Relaxed structures: ZnSiAs2

Hydrostatic pressure was applied to ZnSiAs2. The atoms and the lattice relaxed at each pressure.

ZnSiAs2 (I-42d), relaxed in vdW-DF-cx (SIESTA):
{"group": "I-42d", "cell": {"a": 5.666, "c": 11.046}, "sites": [["As", "8d", 0.2388, 0.75, 0.625], ["Si", "4b", 0, 0, 0.5], ["Zn", "4a", 0, 0, 0]]}

ZnSiAs2 (I-42d), at 1.5 GPa, relaxed in PBEsol (VASP):
{"group": "I-42d", "cell": {"a": 5.559, "c": 10.862}, "sites": [["As", "8d", 0.24, 0.75, 0.625], ["Si", "4b", 0, 0, 0.5], ["Zn", "4a", 0, 0, 0]]}

ZnSiAs2 (I-42d), at 1.5 GPa, relaxed in HSE06 (VASP):
{"group": "I-42d", "cell": {"a": 5.588, "c": 10.859}, "sites": [["As", "8d", 0.235, 0.75, 0.625], ["Si", "4b", 0, 0, 0.5], ["Zn", "4a", 0, 0, 0]]}

ZnSiAs2 (I-42d), at 1.5 GPa, relaxed in vdW-DF-cx (SIESTA):
{"group": "I-42d", "cell": {"a": 5.628, "c": 10.954}, "sites": [["As", "8d", 0.2392, 0.75, 0.625], ["Si", "4b", 0, 0, 0.5], ["Zn", "4a", 0, 0, 0]]}

ZnSiAs2 (I-42d), at 3 GPa, relaxed in PBEsol (VASP):
{"group": "I-42d", "cell": {"a": 5.527, "c": 10.797}, "sites": [["As", "8d", 0.2404, 0.75, 0.625], ["Si", "4b", 0, 0, 0.5], ["Zn", "4a", 0, 0, 0]]}

ZnSiAs2 (I-42d), at 3 GPa, relaxed in HSE06 (VASP):
{"group": "I-42d", "cell": {"a": 5.556, "c": 10.797}, "sites": [["As", "8d", 0.2355, 0.75, 0.625], ["Si", "4b", 0, 0, 0.5], ["Zn", "4a", 0, 0, 0]]}

ZnSiAs2 (I-42d), at 3 GPa, relaxed in vdW-DF-cx (SIESTA):
{"group": "I-42d", "cell": {"a": 5.598, "c": 10.888}, "sites": [["As", "8d", 0.2393, 0.75, 0.625], ["Si", "4b", 0, 0, 0.5], ["Zn", "4a", 0, 0, 0]]}

ZnSiAs2 (I-42d), at 6 GPa, relaxed in PBEsol (VASP):
{"group": "I-42d", "cell": {"a": 5.469, "c": 10.682}, "sites": [["As", "8d", 0.241, 0.75, 0.625], ["Si", "4b", 0, 0, 0.5], ["Zn", "4a", 0, 0, 0]]}

ZnSiAs2 (I-42d), at 6 GPa, relaxed in HSE06 (VASP):
{"group": "I-42d", "cell": {"a": 5.498, "c": 10.683}, "sites": [["As", "8d", 0.2363, 0.75, 0.625], ["Si", "4b", 0, 0, 0.5], ["Zn", "4a", 0, 0, 0]]}

ZnSiAs2 (I-42d), at 6 GPa, relaxed in vdW-DF-cx (SIESTA):
{"group": "I-42d", "cell": {"a": 5.533, "c": 10.752}, "sites": [["As", "8d", 0.2401, 0.75, 0.625], ["Si", "4b", 0, 0, 0.5], ["Zn", "4a", 0, 0, 0]]}
